Relaxed structures: PbBrI

Biaxial strain was applied to PbBrI in the (0001) plane. Positive strain is tensile. The atoms and the rest of the lattice relaxed, so that the only stress is the imposed one.

PbBrI (P3m1), relaxed in rev-vdW-DF2 (VASP):
{"group": "P3m1", "cell": {"a": 4.494, "c": 6.64}, "sites": [["Br", "1a", 0, 0, 0.2621], ["I", "1b", "1/3", "2/3", 0.7231], ["Pb", "1c", "2/3", "1/3", 0.0148]]}

PbBrI (P3m1), -0.8% biaxial strain in the (0001) plane, relaxed in rev-vdW-DF2 (VASP):
{"group": "P3m1", "cell": {"a": 4.459, "c": 6.697}, "sites": [["Br", "1a", 0, 0, 0.2631], ["I", "1b", "1/3", "2/3", 0.7225], ["Pb", "1c", "2/3", "1/3", 0.0144]]}

PbBrI (P3m1), +0.8% biaxial strain in the (0001) plane, relaxed in rev-vdW-DF2 (VASP):
{"group": "P3m1", "cell": {"a": 4.531, "c": 6.578}, "sites": [["Br", "1a", 0, 0, 0.2612], ["I", "1b", "1/3", "2/3", 0.7237], ["Pb", "1c", "2/3", "1/3", 0.0152]]}

PbBrI (P3m1), +1.6% biaxial strain in the (0001) plane, relaxed in rev-vdW-DF2 (VASP):
{"group": "P3m1", "cell": {"a": 4.567, "c": 6.518}, "sites": [["Br", "1a", 0, 0, 0.2601], ["I", "1b", "1/3", "2/3", 0.7243], ["Pb", "1c", "2/3", "1/3", 0.0156]]}

PbBrI (P3m1), +1.6% biaxial strain in the (0001) plane, other dimensions held, relaxed in rev-vdW-DF2 (VASP):
{"group": "P3m1", "cell": {"a": 4.567, "c": 6.639}, "sites": [["Br", "1a", 0, 0, 0.2567], ["I", "1b", "1/3", "2/3", 0.728], ["Pb", "1c", "2/3", "1/3", 0.0153]]}
